Computed properties of CoCu2 (P21/m)

This crystal was derived from FeIr2 (Cmcm) by replacing Ir by Cu, then replacing Fe by Co.

Structure relaxed by PBEsol in the program VASP. Also run on that structure: r2SCAN (VASP). Relaxed separately: the machine-learned potential SevenNet-l3i5.

Computing times, on virtual CPUs of a shared Intel Xeon server
Method | k-points | One run
PBEsol (VASP) | 9×6×5 | not given
r2SCAN (VASP) | 9×6×5 | not given
SevenNet-l3i5 | n/a | 1.1 s on 1 CPU
PBEsol+DMFT (w2dynamics) | 10×10×10 | 7 min on 8 CPUs
One run is the wall time to compute the 12-atom cell from scratch, at fixed geometry with those k-points, plus any analysis of its bands, orbitals and charges, which differs between methods. DMFT's k-points and times are for primitive cells, which can have fewer atoms, and one run covers its bands and all the iterations of its loop.

To within 0.02 Å, the relaxed crystal has the higher symmetry Cmcm. In a test of crystals so near a higher symmetry, about one in twenty had stopped over 1 meV per atom short of its minimum. The density of states is a broadened average over interpolated bands, and can be 20% or more from the value at the Fermi level itself. Bulk CoCu2 was computed with one antiparallel order, which can lower its symmetry. At its relaxed geometry under PBEsol, the parallel order ends about 190 meV per magnetic atom lower, so the moment, gap and stability given are not the ground state's.

Property | PBEsol | SevenNet-l3i5 | r2SCAN
Formation energy (eV/atom) | 0.218 | 0.079 | n/a
Spin moment per atom (μB) | 0.00 | n/a | 0.01
Volume per atom (Å³) | 10.97 | 11.43 | n/a
Bulk modulus (GPa) | n/a | 201 | n/a
Density of states within 0.4 eV of E_F (states/eV per atom) | 1.39 | n/a | 0.64

It has no band gap in PBEsol, and the states at the Fermi level are mainly Co d. The force field EAM disagrees on the bulk modulus, giving 127 GPa. Dynamical mean-field theory (PBEsol+DMFT in w2dynamics; U = 7.3 eV and J = 0.88 eV on Co d) describes the paramagnet at 600 K. Such results depend on U and J. The paramagnet is a metal whose quasiparticles are damped, so its mass enhancement is rough. It has a mass enhancement of 3.5 and unscreened d moments of up to 1.1 μB.

At 0 K, SevenNet-l3i5 finds no imaginary vibration in a supercell of 48 atoms. In PBEsol it is unstable against its elements.

data_CoCu2
_symmetry_space_group_name_H-M 'P21/m'
_symmetry_Int_Tables_number 11
_cell_length_a 3.585
_cell_length_b 3.52
_cell_length_c 5.514
_cell_angle_alpha 90
_cell_angle_beta 108.97
_cell_angle_gamma 90
loop_
_atom_site_label
_atom_site_fract_x
_atom_site_fract_y
_atom_site_fract_z
Co1 0.0774 0.75 0.1561
Cu1 0.5833 0.25 0.1668
Cu2 0.2503 0.25 0.501